Crystal record: KHBr2 (R-3m)

KHBr2 was built from TlHCl2 (R-3m) by replacing Tl by K, then replacing Cl by Br.

How was it computed?
Structure relaxed by r2SCAN in our DFT code. Relaxed separately: the hybrid HSE06 (VASP) and PBEsol (our DFT code).

Computing times, on virtual CPUs of a shared AMD EPYC server
Method | k-points | One run
r2SCAN (our DFT code) | 6×6×6 | 21 s on 1 CPU
PBEsol (our DFT code) | 6×6×6 | 16 s on 1 CPU
r2SCAN+D3(BJ) (our DFT code) | 6×6×6 | 16 s on 1 CPU
DD-r2SCANH (our DFT code) | 4×4×4 | 41 s on 1 CPU
HSE06 (VASP) | 3×3×3 | not given
RPA@r2SCAN (VASP) | n/a | not given
One run is the wall time to compute the 4-atom cell from scratch, at fixed geometry with those k-points, plus any analysis of its bands, orbitals and charges, which differs between methods. One run of DD-r2SCANH (our DFT code) leaves out the run for its permittivity. Semilocal runs correct the energies, forces and stresses of HSE06 (VASP) for a coarse k-mesh, and a single run's time leaves them out. The RPA's time for a cell covers about twenty starts of its program, on the primitive cell and several k-meshes, which count as one run.

The formation energy's elemental references include the Br2 molecule. The HSE06 k-mesh is coarse, which can put its gap about 0.05 eV off.

Where are the atoms?
data_KHBr2
_symmetry_space_group_name_H-M 'R-3m'
_symmetry_Int_Tables_number 166
_cell_length_a 5.12
_cell_length_b 5.12
_cell_length_c 19.251
_cell_angle_alpha 90
_cell_angle_beta 90
_cell_angle_gamma 120
loop_
_atom_site_label
_atom_site_fract_x
_atom_site_fract_y
_atom_site_fract_z
H1 0 0 0.5
Br1 0 0 0.4118
K1 0 0 0

K has 6 Br at 3.32 Å.

What does the calculation predict?
Property | r2SCAN | HSE06 | PBEsol
Band gap (eV) | 5.24 | 5.62 | 4.58
Formation energy (eV/atom) | −1.204 | −1.121 | −1.127
Volume per atom (Å³) | 36.42 | 37.39 | 35.87
Mean static permittivity | 8.1 | n/a | 6.7
Bulk modulus (GPa) | n/a | 9 | 10
Harmonic-mean electron mass (m_e) | 0.438 | 0.436 | 0.430

In r2SCAN the gap is nearly direct; the valence edge is mainly Br p. The hybrid DD-r2SCANH in our DFT code disagrees on the band gap, giving 7.77 eV. The cohesive energies that follow leave out zero-point motion and spin-orbit coupling. Auxiliary-field quantum Monte Carlo (AFQMC, in our DFT code with VASP) gives a cohesive energy of 2.57 ± 0.05 eV/atom at the r2SCAN geometry, while PBEsol gives 2.63, r2SCAN gives 2.58, Hartree-Fock gives 1.77 and the RPA on Hartree-Fock's orbitals gives 2.40.

What is known of its stability?
At 0 K, r2SCAN finds no imaginary vibration at the zone centre, though optPBE-vdW in the program VASP finds almost no stiffness against one strain. The RPA's numerical error is about 5 meV per atom in a crystal with a clear gap and 15 in one without, or at times three times that, so it doesn't resolve smaller differences. In RPA@r2SCAN (VASP), at the r2SCAN geometry, this crystal's formation energy from the elements is −1.136 eV/atom.